Tetragonal RuIrCuAg from first principles

RuIrCuAg was modelled from RuIrCuAl (P4mm; itself made from RuAl by substitution) by replacing Al by Ag.

The geometry is from PBEsol (VASP, 500 eV cutoff) under symmetry constraints. Values from the machine-learned potential SevenNet-l3i5 follow a separate relaxation.

Computing times, on virtual CPUs of a shared server
Method | k-points | One run
PBEsol (VASP) | 13×13×6 | 70 s on 1 CPU
SevenNet-l3i5 | n/a | under 1 s on 1 CPU
One run is the wall time to compute the 4-atom cell from scratch, at fixed geometry with those k-points, plus any analysis of its bands, orbitals and charges, which differs between methods.

The cell's proportions changed by 23% as it relaxed. The plasma energy is the unscreened one, from the bands' slopes on the Fermi surface, which was sampled on a fine grid of its own, and not on the k-mesh. It is not the plasmon's energy, which is shifted by transitions between bands. Among metals that have been measured, Drude fits to optical data mostly come within 10% of such values for simple and noble metals. They are up to about 40% lower for transition metals and their compounds, and lower still for strongly correlated ones. The mean over directions is a root mean square. Spin-orbit coupling can matter with Ir: in tests on metals with 5d elements, it lowered the plasma energy by 5% typically and 17% at most. The product ρλ of resistivity and mean free path follows from the Fermi surface alone, which was sampled on a fine grid of its own, and not on the k-mesh. It assumes one mean free path λ for all electrons, and gives neither ρ nor λ by itself. The smaller it is, the less resistivity a thin film's or wire's surfaces add. As a guide to real films it is rough: among metals that have been measured, fits to resistivity against thickness match it for some, and are larger for most, at times tenfold. The mean over directions is a harmonic one, and can be far from the value in any one direction: here the values in the basal plane and along c differ by a factor of up to 2.1. Spin-orbit coupling can matter with Ir: in tests on W and Pt, it raised ρλ by 10 to 25%.

Property | Method and value
Formation energy (eV/atom) | PBEsol gives 0.154, SevenNet-l3i5 gives 0.158
Volume per atom (Å³) | PBEsol gives 13.92, SevenNet-l3i5 gives 14.80
Drude plasma energy (mean over directions), in eV | PBEsol gives 5.02
Resistivity times mean free path, ρλ (mean over directions), in 10⁻¹⁶ Ω m² | PBEsol gives 9.92

It has no band gap in PBEsol, and the states at the Fermi level are mainly Ru d and Ir d.

At 0 K, PBEsol finds no imaginary vibration at the zone centre. In PBEsol it is unstable against its elements.

The crystal is tetragonal, P4mm (No. 99), with a = 2.725 Å, c = 7.498 Å. Its sites are Ag 1a (0, 0, 0.511); Cu 1b (1/2, 1/2, 0.760); Ru 1b (1/2, 1/2, 0.230); Ir 1a (0, 0, 0.000).